Relaxed structures: In4GaAl2As7

One point defect at a time was put into In4GaAl2As7: As-on-In antisite (site 2 of 4); In vacancy (site 3 of 4); Ga-on-In antisite (site 4 of 4). The perfect cell has 42 atoms. Its lattice was held, and the atoms relaxed.

A neutral As-on-In antisite (site 2 of 4) in In4GaAl2As7 (R3m), 42-atom cell, spin-polarized, relaxed in r2SCAN:
42
Lattice="6.2774 -3.6243 0 6.2774 3.6243 0 2.0925 1.2081 24.0197" pbc="T T T"
In 4.185 0.009 2.461
In 8.378 -0.004 2.461
In 6.269 3.62 2.461
As 2.081 1.202 3.411
As 6.289 1.202 3.412
As 10.463 1.222 3.412
In 2.104 1.215 6.037
In 6.264 1.215 6.038
In 10.461 1.193 6.038
As 6.277 -1.209 7.016
As 4.184 2.416 6.983
As 8.369 2.416 7.016
In 6.278 -1.208 9.641
In 8.37 2.417 9.641
As 4.186 2.417 9.717
As 4.186 0.047 10.678
As 8.411 -0.022 10.678
As 6.238 3.601 10.679
Al 4.185 0.009 13.126
Al 8.378 -0.004 13.126
Al 6.27 3.62 13.128
As 2.089 1.206 13.853
As 6.282 1.206 13.854
As 10.463 1.213 13.854
Al 2.092 1.208 16.32
Al 6.278 1.208 16.321
Al 10.462 1.208 16.321
As 6.277 -1.208 17.053
As 4.184 2.415 17.05
As 8.37 2.416 17.053
Ga 6.278 -1.207 19.518
Ga 4.185 2.416 19.517
Ga 8.372 2.416 19.518
As 4.186 0 20.267
As 8.371 0.001 20.267
As 6.279 3.625 20.261
In 4.184 0 22.907
In 8.369 -0.001 22.907
In 6.276 3.624 22.898
As 2.088 1.206 23.855
As 6.276 1.211 23.854
As 10.464 1.206 23.854

A neutral As-on-In antisite (site 2 of 4) in In4GaAl2As7 (R3m), 42-atom cell, spin-polarized, relaxed in PBEsol:
42
Lattice="6.2637 -3.6164 0 6.2637 3.6164 0 2.0879 1.2055 23.9397" pbc="T T T"
In 4.177 0.007 2.453
In 8.358 -0.003 2.453
In 6.258 3.613 2.453
As 2.081 1.201 3.404
As 6.272 1.202 3.406
As 10.44 1.215 3.406
In 2.1 1.212 6.019
In 6.251 1.212 6.021
In 10.439 1.191 6.021
As 6.263 -1.206 6.988
As 4.175 2.41 6.991
As 8.351 2.411 6.988
In 6.265 -1.206 9.604
In 8.352 2.412 9.604
As 4.177 2.412 9.667
As 4.177 0.049 10.627
As 8.395 -0.023 10.627
As 6.222 3.592 10.63
Al 4.177 0.013 13.081
Al 8.364 -0.006 13.081
Al 6.253 3.61 13.084
As 2.082 1.202 13.799
As 6.271 1.202 13.799
As 10.44 1.214 13.799
Al 2.086 1.205 16.27
Al 6.264 1.205 16.27
Al 10.439 1.206 16.27
As 6.263 -1.206 16.997
As 4.174 2.41 16.994
As 8.351 2.411 16.997
Ga 6.264 -1.204 19.465
Ga 4.176 2.411 19.464
Ga 8.353 2.411 19.465
As 4.177 0 20.198
As 8.352 0.001 20.198
As 6.265 3.617 20.193
In 4.174 -0.001 22.828
In 8.35 -0.001 22.828
In 6.262 3.615 22.82
As 2.084 1.203 23.777
As 6.262 1.207 23.777
As 10.44 1.204 23.777

A neutral In vacancy (site 3 of 4) in In4GaAl2As7 (R3m), 42-atom cell, spin-polarized, relaxed in r2SCAN:
41
Lattice="6.2774 -3.6243 0 6.2774 3.6243 0 2.0925 1.2081 24.0197" pbc="T T T"
In 4.284 0.057 2.577
In 8.259 0.058 2.581
In 6.272 3.499 2.581
As 2.088 1.205 3.476
As 10.457 1.206 3.476
As 6.269 1.203 3.821
In 2.097 1.207 6.157
In 10.464 1.212 6.157
As 6.282 -0.896 6.933
As 4.458 2.264 6.933
As 8.101 2.261 6.936
In 6.282 -1.198 9.548
In 4.196 2.416 9.548
In 8.371 2.417 9.548
As 4.189 0.002 10.576
As 8.377 0.002 10.576
As 12.56 0.005 10.576
Al 4.181 -0.003 13.026
Al 8.379 -0.003 13.025
Al 12.557 0.009 13.025
As 2.095 1.209 13.799
As 6.28 1.21 13.783
As 10.465 1.21 13.799
Al 2.093 1.208 16.272
Al 6.278 1.209 16.263
Al 10.463 1.208 16.272
As 6.278 -1.206 17.029
As 4.187 2.416 17.029
As 8.369 2.416 17.031
Ga 6.276 -1.207 19.509
Ga 4.185 2.415 19.509
Ga 8.367 2.415 19.513
As 4.185 0 20.283
As 8.369 -0.004 20.284
As 12.551 0.001 20.284
In 4.179 -0.003 22.948
In 8.367 -0.001 22.949
In 6.275 3.623 22.949
As 2.089 1.203 23.934
As 6.276 1.208 23.93
As 10.456 1.208 23.934

A neutral In vacancy (site 3 of 4) in In4GaAl2As7 (R3m), 42-atom cell, spin-polarized, relaxed in PBEsol:
41
Lattice="6.2637 -3.6164 0 6.2637 3.6164 0 2.0879 1.2055 23.9397" pbc="T T T"
In 4.273 0.056 2.616
In 8.247 0.057 2.617
In 6.261 3.497 2.617
As 2.084 1.204 3.506
As 10.436 1.203 3.506
As 6.259 1.203 3.876
In 2.091 1.206 6.204
In 10.442 1.208 6.204
As 6.267 -0.762 6.84
As 4.562 2.192 6.84
As 7.971 2.191 6.84
In 6.267 -1.177 9.451
In 4.202 2.4 9.451
In 8.334 2.401 9.451
As 4.162 -0.008 10.498
As 8.374 -0.008 10.497
As 12.532 0.023 10.497
Al 4.167 -0.005 12.954
Al 8.362 -0.005 12.954
Al 12.528 0.011 12.954
As 2.089 1.206 13.736
As 6.265 1.206 13.709
As 10.44 1.206 13.736
Al 2.087 1.205 16.213
Al 6.264 1.206 16.196
Al 10.439 1.205 16.213
As 6.263 -1.203 16.973
As 4.177 2.409 16.973
As 8.349 2.41 16.977
Ga 6.262 -1.204 19.457
Ga 4.176 2.409 19.457
Ga 8.348 2.409 19.463
As 4.176 0 20.235
As 8.351 -0.005 20.235
As 12.523 0.002 20.235
In 4.175 -0.001 22.897
In 8.35 -0.003 22.897
In 12.525 0 22.897
As 6.268 1.208 23.887
As 10.432 1.208 23.889
As 8.35 4.814 23.889

A neutral Ga-on-In antisite (site 4 of 4) in In4GaAl2As7 (R3m), 42-atom cell, relaxed in r2SCAN:
42
Lattice="6.2774 -3.6243 0 6.2774 3.6243 0 2.0925 1.2081 24.0197" pbc="T T T"
As 4.185 0 0.024
Ga 4.185 0 2.514
In 8.37 0 2.485
In 6.277 3.624 2.485
As 2.193 1.15 3.382
As 6.176 1.15 3.382
As 10.462 1.325 3.382
In 2.113 1.196 6.028
In 6.257 1.196 6.028
In 10.462 1.231 6.028
As 6.292 -1.217 7.002
As 10.462 -1.191 7.002
As 8.355 2.407 7.002
In 6.282 -1.211 9.64
In 10.462 -1.203 9.64
In 8.366 2.414 9.64
As 4.185 0 10.605
As 8.369 0 10.618
As 6.277 3.624 10.618
Al 4.185 0 13.062
Al 8.37 0 13.071
Al 6.278 3.624 13.071
As 2.094 1.208 13.826
As 6.277 1.208 13.83
As 10.463 1.209 13.826
Al 2.093 1.208 16.3
Al 6.277 1.208 16.306
Al 10.463 1.209 16.3
As 6.278 -1.211 17.058
As 10.46 -1.206 17.058
As 8.372 2.418 17.058
Ga 6.278 -1.21 19.534
Ga 10.461 -1.207 19.534
Ga 8.371 2.417 19.534
As 4.193 0.005 20.306
As 8.361 0.005 20.307
As 6.277 3.614 20.307
In 4.214 0.017 22.962
In 8.341 0.017 22.962
In 6.278 3.591 22.962
As 2.093 1.208 23.878
As 10.462 1.208 23.878

A neutral Ga-on-In antisite (site 4 of 4) in In4GaAl2As7 (R3m), 42-atom cell, relaxed in PBEsol:
42
Lattice="6.2637 -3.6164 0 6.2637 3.6164 0 2.0879 1.2055 23.9397" pbc="T T T"
As 4.176 0 0.019
Ga 4.176 0 2.496
In 8.351 0 2.475
In 6.264 3.616 2.475
As 2.188 1.147 3.37
As 6.163 1.147 3.37
As 10.439 1.321 3.37
In 2.109 1.193 6.003
In 6.243 1.193 6.004
In 10.44 1.23 6.003
As 6.28 -1.215 6.979
As 10.439 -1.187 6.979
As 8.336 2.402 6.979
In 6.269 -1.209 9.608
In 10.439 -1.199 9.608
In 8.347 2.408 9.608
As 4.176 0 10.565
As 8.351 0 10.58
As 6.264 3.616 10.58
Al 4.177 0.001 13.025
Al 8.351 0.001 13.035
Al 6.264 3.616 13.035
As 2.09 1.205 13.778
As 6.263 1.205 13.783
As 10.44 1.207 13.778
Al 2.089 1.205 16.251
Al 6.263 1.205 16.258
Al 10.44 1.207 16.251
As 6.264 -1.209 17.005
As 10.437 -1.203 17.005
As 8.354 2.412 17.006
Ga 6.264 -1.209 19.48
Ga 10.437 -1.204 19.48
Ga 8.354 2.412 19.48
As 4.184 0.005 20.237
As 8.343 0.005 20.238
As 6.263 3.606 20.238
In 4.204 0.016 22.875
In 8.324 0.016 22.875
In 6.264 3.584 22.875
As 2.088 1.205 23.8
As 10.439 1.205 23.8
